Relaxed structures: La2NiSnO6

Biaxial strain was applied to La2NiSnO6 in the (001) plane. Positive strain is tensile. Indices refer to the conventional cell of the ordered crystal (P21/c). The atoms and the rest of the lattice relaxed, so that the only stress is the imposed one.

La2NiSnO6 (P21/c), +0.5% biaxial strain in the (001) plane, spin-polarized, relaxed in PBE:
{"group": "P2_1/c", "cell": {"a": 5.683, "b": 5.85, "c": 9.79, "beta": 124.95}, "sites": [["La", "4e", 0.2354, 0.553, 0.2492], ["Ni", "2a", 0, 0, 0], ["O", "4e", 0.1524, 0.7006, 0.9489], ["O", "4e", 0.2476, 0.2059, 0.947], ["O", "4e", 0.3496, 0.5331, 0.75], ["Sn", "2d", 0.5, 0, 0.5]]}

La2NiSnO6 (P21/c), +1% biaxial strain in the (001) plane, spin-polarized, relaxed in PBE:
{"group": "P2_1/c", "cell": {"a": 5.712, "b": 5.879, "c": 9.775, "beta": 125.21}, "sites": [["La", "4e", 0.2357, 0.5539, 0.2492], ["Ni", "2a", 0, 0, 0], ["O", "4e", 0.1527, 0.6996, 0.9489], ["O", "4e", 0.2485, 0.206, 0.947], ["O", "4e", 0.3501, 0.5342, 0.7494], ["Sn", "2d", 0.5, 0, 0.5]]}

La2NiSnO6 (P21/c), +1.5% biaxial strain in the (001) plane, spin-polarized, relaxed in PBE:
{"group": "P2_1/c", "cell": {"a": 5.74, "b": 5.908, "c": 9.761, "beta": 125.47}, "sites": [["La", "4e", 0.236, 0.5548, 0.2492], ["Ni", "2a", 0, 0, 0], ["O", "4e", 0.153, 0.6985, 0.9489], ["O", "4e", 0.2495, 0.2061, 0.947], ["O", "4e", 0.3505, 0.5353, 0.7489], ["Sn", "2d", 0.5, 0, 0.5]]}

La2NiSnO6 (P21/c), +1.5% biaxial strain in the (001) plane, other dimensions held, spin-polarized, relaxed in PBE:
{"group": "P2_1/c", "cell": {"a": 5.74, "b": 5.908, "c": 9.856, "beta": 125.09}, "sites": [["La", "4e", 0.2351, 0.5543, 0.2491], ["Ni", "2a", 0, 0, 0], ["O", "4e", 0.1524, 0.6988, 0.9482], ["O", "4e", 0.2477, 0.2061, 0.9457], ["O", "4e", 0.3521, 0.5358, 0.7504], ["Sn", "2d", 0.5, 0, 0.5]]}
